Crystal record: FeCr2SnO6 (R3)

This crystal was modelled from MnCr2SnO6 (R3) by replacing Mn by Fe.

Method
We optimised the atoms and lattice with plane-wave r2SCAN in VASP, keeping the symmetry. For comparison we relaxed it with PBEsol (VASP) and the machine-learned potential SevenNet-0.

Computing times, on virtual CPUs of a shared AMD EPYC server
Method | k-points | One run
r2SCAN (VASP) | 8×8×8 | not given
PBEsol (VASP) | 8×8×8 | not given
HSE06 (VASP) | 4×4×4 | not given
SevenNet-0 | n/a | under 1 s on 1 CPU
PBEsol+DMFT (w2dynamics) | 8×8×8 | 25 min on 8 CPUs
One run is the wall time to compute the 10-atom cell from scratch, at fixed geometry with those k-points, plus any analysis of its bands, orbitals and charges, which differs between methods. DMFT's k-points and times are for primitive cells, which can have fewer atoms, and one run covers its bands and all the iterations of its loop.

Bulk FeCr2SnO6 was computed with one antiparallel order, which can lower its symmetry. At its relaxed geometry under PBEsol, the parallel order ends about 70 meV per magnetic atom higher, and no other order was tried.

Structure
The crystal is trigonal (R3). Its primitive cell in JSON:
{"lattice_angstrom": [[2.5732, 1.4856, 4.6154], [-2.5732, 1.4856, 4.6154], [0.0, -2.9713, 4.6154]], "species": ["O", "O", "O", "O", "O", "O", "Cr", "Cr", "Fe", "Sn"], "fractional": [[0.5698, 0.8998, 0.1759], [0.8998, 0.1759, 0.5698], [0.1759, 0.5698, 0.8998], [0.4023, 0.0738, 0.6728], [0.0738, 0.6728, 0.4023], [0.6728, 0.4023, 0.0738], [0.7848, 0.7848, 0.7848], [0.2862, 0.2862, 0.2862], [0.9935, 0.9935, 0.9935], [0.4903, 0.4903, 0.4903]]}

Properties
Property | r2SCAN | PBEsol | SevenNet-0
Formation energy (eV/atom) | −1.977 | −1.663 | n/a
Spin moment per atom (μB) | 0.20 | 0.20 | n/a
Volume per atom (Å³) | 10.59 | 10.40 | 11.22
Bulk modulus (GPa) | n/a | n/a | 173

It has no band gap in r2SCAN, and the states at the Fermi level are mainly Fe d. Dynamical mean-field theory (PBEsol+DMFT in w2dynamics; U = 5.7 eV and J = 0.7 eV on Cr d; U = 7.2 eV and J = 0.82 eV on Fe d; a static U of 8 eV on O p) describes the paramagnet at 600 K. Such results depend on U and J, and a gap is typically 0.6 eV off. The paramagnet is an insulator, whose states are 93% Cr and Fe d just below the gap and 79% just above. It has a gap of about 1.9 eV and unscreened d moments of up to 3.8 μB.

Stability
At 0 K, SevenNet-0 finds no imaginary vibration in a supercell of 80 atoms.